Relaxed structures: PrTeCl

The amount of Se in PrTeCl was varied, by putting it in place of one Cl atom in cells of 24 and 12 atoms. In each cell the atoms and the lattice relaxed.

PrTeCl (P4/nmm), spin-polarized, relaxed in SCAN+rVV10 (VASP):
{"group": "P4/nmm", "origin": 2, "cell": {"a": 4.461, "c": 8.207}, "sites": [["Cl", "2a", 0.25, 0.75, 0], ["Pr", "2c", 0.25, 0.25, 0.7615], ["Te", "2c", 0.25, 0.25, 0.3629]]}

PrTeCl (P4/nmm), spin-polarized, relaxed in HSE06 (our DFT code):
{"group": "P4/nmm", "origin": 2, "cell": {"a": 4.472, "c": 8.203}, "sites": [["Cl", "2a", 0.25, 0.75, 0], ["Pr", "2c", 0.25, 0.25, 0.7601], ["Te", "2c", 0.25, 0.25, 0.3635]]}

Se substituting for Cl in PrTeCl (P4/nmm), 12.5% Se, spin-polarized, relaxed in PBEsol (our DFT code):
{"group": "I-4m2", "cell": {"a": 8.817, "c": 16.179}, "sites": [["Cl", "2b", 0, 0, 0.5], ["Cl", "4f", 0, 0.5, 0.0002], ["Cl", "8g", 0.2459, 0.2459, 0.5], ["Pr", "8i", 0, 0.2477, 0.8828], ["Pr", "8i", 0, 0.2489, 0.3812], ["Se", "2a", 0, 0, 0], ["Te", "8i", 0, 0.2497, 0.6826], ["Te", "8i", 0, 0.2525, 0.182]]}

Se substituting for Cl in PrTeCl (P4/nmm), 25% Se, spin-polarized, relaxed in PBEsol (our DFT code):
{"group": "I-42m", "cell": {"a": 6.245, "c": 16.148}, "sites": [["Cl", "2b", 0, 0, 0.5], ["Cl", "4c", 0, 0.5, 0], ["Pr", "8i", 0.2471, 0.2471, 0.8827], ["Se", "2a", 0, 0, 0], ["Te", "8i", 0.2475, 0.2475, 0.683]]}
